Relaxed structures: GeBi4Te7

One point defect at a time was put into GeBi4Te7: Bi vacancy (site 2 of 2); Ge interstitial. The perfect cell has 36 atoms. Its lattice was held, and the atoms relaxed.

GeBi4Te7 (P-3m1), relaxed in rev-vdW-DF2 (VASP):
{"group": "P-3m1", "cell": {"a": 4.389, "c": 23.986}, "sites": [["Bi", "2d", "1/3", "2/3", 0.5859], ["Bi", "2d", "1/3", "2/3", 0.8442], ["Ge", "1a", 0, 0, 0], ["Te", "1b", 0, 0, 0.5], ["Te", "2c", 0, 0, 0.2292], ["Te", "2d", "1/3", "2/3", 0.0689], ["Te", "2d", "1/3", "2/3", 0.3406]]}

A neutral Bi vacancy (site 2 of 2) in GeBi4Te7 (P-3m1), 36-atom cell, spin-polarized, relaxed in rev-vdW-DF2 (VASP):
{"group": "P31m", "cell": {"a": 7.603, "c": 23.986}, "sites": [["Bi", "1a", 0, 0, 0.1625], ["Bi", "2b", "1/3", "2/3", 0.161], ["Bi", "2b", "1/3", "2/3", 0.41], ["Bi", "3c", 0, 0.6581, 0.5795], ["Bi", "3c", 0, 0.6661, 0.8427], ["Ge", "3c", 0, 0.3317, 0.002], ["Te", "1a", 0, 0, 0.6535], ["Te", "1a", 0, 0, 0.9325], ["Te", "2b", "1/3", "2/3", 0.656], ["Te", "2b", "1/3", "2/3", 0.9328], ["Te", "3c", 0, 0.3271, 0.4967], ["Te", "3c", 0, 0.3335, 0.7689], ["Te", "3c", 0, 0.3395, 0.2355], ["Te", "3c", 0, 0.6675, 0.072], ["Te", "3c", 0, 0.6843, 0.3418]]}

A neutral Ge interstitial in GeBi4Te7 (P-3m1), 36-atom cell, spin-polarized, relaxed in rev-vdW-DF2 (VASP):
{"group": "P31m", "cell": {"a": 7.603, "c": 23.986}, "sites": [["Bi", "1a", 0, 0, 0.1401], ["Bi", "1a", 0, 0, 0.4285], ["Bi", "2b", "1/3", "2/3", 0.1443], ["Bi", "2b", "1/3", "2/3", 0.4241], ["Bi", "3c", 0, 0.6672, 0.8425], ["Bi", "3c", 0, 0.6686, 0.594], ["Ge", "1a", 0, 0, 0.2828], ["Ge", "3c", 0, 0.3328, 0.9927], ["Te", "1a", 0, 0, 0.6663], ["Te", "1a", 0, 0, 0.9278], ["Te", "2b", "1/3", "2/3", 0.6657], ["Te", "2b", "1/3", "2/3", 0.9279], ["Te", "3c", 0, 0.334, 0.2194], ["Te", "3c", 0, 0.3347, 0.7703], ["Te", "3c", 0, 0.336, 0.5074], ["Te", "3c", 0, 0.6645, 0.062], ["Te", "3c", 0, 0.6649, 0.3502]]}
